Relaxed structures: BaInGa2Ge

In BaInGa2Ge, one Ge atom in 5 was replaced by Si or Sn. All runs used one cell of 25 atoms, in which the atoms and the lattice relaxed.

BaInGa2Ge (C2), relaxed in r2SCAN:
{"group": "C2", "cell": {"a": 6.809, "b": 10.591, "c": 4.774, "beta": 134.2}, "sites": [["Ba", "2a", 0, 0.0034, 0], ["Ga", "2a", 0, 0.634, 0], ["Ga", "2b", 0, 0.759, 0.5], ["Ge", "2a", 0, 0.3908, 0], ["In", "2b", 0, 0.2551, 0.5]]}

BaInGa2Ge (C2), relaxed in PBEsol:
{"group": "C2", "cell": {"a": 6.745, "b": 10.479, "c": 4.738, "beta": 134.32}, "sites": [["Ba", "2a", 0, 0.0038, 0], ["Ga", "2a", 0, 0.6334, 0], ["Ga", "2b", 0, 0.7597, 0.5], ["Ge", "2a", 0, 0.3903, 0], ["In", "2b", 0, 0.2552, 0.5]]}

BaInGa2Ge (C2), relaxed in HSE06:
{"group": "C2", "cell": {"a": 6.811, "b": 10.639, "c": 4.781, "beta": 134.24}, "sites": [["Ba", "2a", 0, 0.0036, 0], ["Ga", "2a", 0, 0.633, 0], ["Ga", "2b", 0, 0.7597, 0.5], ["Ge", "2a", 0, 0.3906, 0], ["In", "2b", 0, 0.2554, 0.5]]}

Si substituting for Ge in BaInGa2Ge (C2), 1 in 5, relaxed in r2SCAN:
25
Lattice="7.1513 2.4156 -5.2794 7.1513 2.4156 5.2794 2.4047 -7.3081 -5.2794" pbc="T T T"
Ga 7.169 -4.89 -8.006
In 9.542 -2.464 -7.965
Ba 11.941 -2.468 -5.329
Ba 7.163 -2.445 -5.321
Ge 4.782 -4.877 -4.119
Ge 4.774 -0.015 -4.119
Ge 9.545 -0.023 -4.126
Ge 14.314 -0.038 -4.126
Ga 9.549 -2.509 -2.76
In 7.199 -4.889 -2.714
Ga 4.778 -2.446 -2.734
In 7.166 -0.012 -2.685
In 11.929 -0.031 -2.698
Ga 9.538 2.413 -2.726
Ga 7.165 -2.458 -1.418
Ga 11.928 -2.466 -1.413
Ga 2.391 -2.434 -1.418
Ga 7.151 2.416 -1.358
Ga 11.93 2.405 -1.413
Ba 4.767 -0.009 -0.049
Ba 9.544 -0.032 -0.041
Si 7.151 2.416 1.166
Ga 7.158 0.032 2.52
In 9.508 2.412 2.566
Ba 7.151 2.416 5.259

Si substituting for Ge in BaInGa2Ge (C2), 1 in 5, relaxed in PBEsol:
25
Lattice="7.0932 2.3896 -5.2282 7.0932 2.3896 5.2282 2.3823 -7.221 -5.2282" pbc="T T T"
Ga 7.109 -4.828 -7.934
In 9.463 -2.434 -7.889
Ba 7.106 -2.417 -5.272
Ba 11.84 -2.437 -5.28
Ge 4.741 -4.819 -4.074
Ge 4.735 -0.013 -4.074
Ge 9.466 -0.023 -4.081
Ge 14.196 -0.029 -4.081
In 7.138 -4.829 -2.69
Ga 9.469 -2.473 -2.74
Ga 4.738 -2.416 -2.713
In 7.106 -0.008 -2.661
In 11.831 -0.026 -2.673
Ga 9.459 2.386 -2.706
Ga 2.37 -2.405 -1.398
Ga 7.105 -2.426 -1.398
Ga 11.828 -2.433 -1.393
Ga 11.834 2.381 -1.393
Ga 7.093 2.39 -1.336
Ba 4.729 -0.005 -0.052
Ba 9.463 -0.025 -0.044
Si 7.093 2.39 1.16
Ga 7.099 0.031 2.488
In 9.431 2.387 2.538
Ba 7.093 2.39 5.2

Si substituting for Ge in BaInGa2Ge (C2), 1 in 5, relaxed in HSE06:
25
Lattice="7.1607 2.416 -5.3044 7.1607 2.416 5.3044 2.4053 -7.3019 -5.3044" pbc="T T T"
Ga 7.176 -4.884 -8.051
In 9.553 -2.46 -8.007
Ba 11.952 -2.464 -5.355
Ba 7.173 -2.444 -5.346
Ge 4.786 -4.872 -4.137
Ge 4.78 -0.013 -4.137
Ge 9.556 -0.02 -4.143
Ge 14.331 -0.034 -4.143
Ga 9.56 -2.499 -2.78
Ga 4.783 -2.443 -2.754
In 7.207 -4.883 -2.731
In 7.174 -0.01 -2.702
In 11.944 -0.027 -2.714
Ga 9.551 2.414 -2.746
Ga 7.173 -2.454 -1.414
Ga 11.941 -2.461 -1.409
Ga 2.393 -2.432 -1.414
Ga 7.161 2.416 -1.355
Ga 11.947 2.407 -1.409
Ba 4.774 -0.006 -0.05
Ba 9.554 -0.026 -0.041
Si 7.161 2.416 1.172
Ga 7.167 0.029 2.525
In 9.519 2.413 2.573
Ba 7.161 2.416 5.28

Sn substituting for Ge in BaInGa2Ge (C2), 1 in 5, relaxed in r2SCAN:
25
Lattice="7.2 2.4336 -5.3329 7.2 2.4336 5.3329 2.422 -7.3648 -5.3329" pbc="T T T"
Ga 7.226 -4.92 -8.118
In 9.628 -2.464 -8.071
Ba 7.194 -2.466 -5.38
Ba 12.018 -2.462 -5.342
Ge 4.802 -4.924 -4.189
Ge 4.82 -0.007 -4.189
Ge 9.607 -0.026 -4.164
Ge 14.415 -0.038 -4.164
Ga 4.811 -2.466 -2.765
Ga 9.596 2.422 -2.785
In 7.115 -4.914 -2.673
Ga 9.613 -2.396 -2.71
In 7.194 -0.033 -2.738
In 12.011 -0.032 -2.718
Ga 7.2 2.434 -1.545
Ga 2.413 -2.477 -1.414
Ga 7.209 -2.454 -1.414
Ga 12.041 -2.483 -1.433
Ga 11.981 2.419 -1.433
Ba 4.804 -0.036 -0.009
Ba 9.628 -0.032 -0.047
Sn 7.2 2.434 1.175
Ga 7.209 -0.102 2.622
In 9.707 2.416 2.66
Ba 7.2 2.434 5.259

Sn substituting for Ge in BaInGa2Ge (C2), 1 in 5, relaxed in PBEsol:
25
Lattice="7.142 2.4083 -5.2803 7.142 2.4083 5.2803 2.3993 -7.279 -5.2803" pbc="T T T"
Ga 7.16 -4.864 -8.044
In 9.548 -2.427 -7.994
Ba 7.135 -2.437 -5.331
Ba 11.916 -2.429 -5.294
Ge 4.763 -4.864 -4.145
Ge 4.779 -0.007 -4.145
Ge 9.528 -0.018 -4.119
Ge 14.297 -0.036 -4.119
Ga 9.523 2.401 -2.764
Ga 4.771 -2.435 -2.745
Ga 9.533 -2.363 -2.684
In 7.136 -0.035 -2.713
In 11.913 -0.027 -2.694
In 7.059 -4.854 -2.646
Ga 7.142 2.408 -1.53
Ga 2.394 -2.446 -1.392
Ga 7.147 -2.425 -1.392
Ga 11.942 -2.449 -1.413
Ga 11.883 2.394 -1.413
Ba 9.549 -0.025 -0.05
Ba 4.767 -0.033 -0.014
Sn 7.142 2.408 1.163
Ga 7.15 -0.099 2.596
In 9.624 2.392 2.634
Ba 7.142 2.408 5.21

Sn substituting for Ge in BaInGa2Ge (C2), 1 in 5, relaxed in HSE06:
25
Lattice="7.2098 2.4358 -5.3563 7.2098 2.4358 5.3563 2.4231 -7.365 -5.3563" pbc="T T T"
Ga 7.231 -4.919 -8.162
In 9.64 -2.46 -8.11
Ba 7.204 -2.466 -5.405
Ba 12.031 -2.46 -5.369
Ge 4.809 -4.924 -4.203
Ge 4.824 -0.005 -4.203
Ge 9.62 -0.021 -4.181
Ge 14.433 -0.037 -4.181
Ga 4.816 -2.465 -2.787
In 7.203 -0.034 -2.753
Ga 9.612 2.426 -2.806
In 7.128 -4.913 -2.688
Ga 9.625 -2.396 -2.728
In 12.026 -0.029 -2.734
Ga 7.21 2.436 -1.543
Ga 2.416 -2.475 -1.41
Ga 7.217 -2.454 -1.41
Ga 12.055 -2.48 -1.428
Ga 11.997 2.422 -1.428
Ba 4.812 -0.033 -0.012
Ba 9.639 -0.028 -0.049
Sn 7.21 2.436 1.177
Ga 7.218 -0.098 2.628
In 9.714 2.42 2.668
Ba 7.21 2.436 5.286
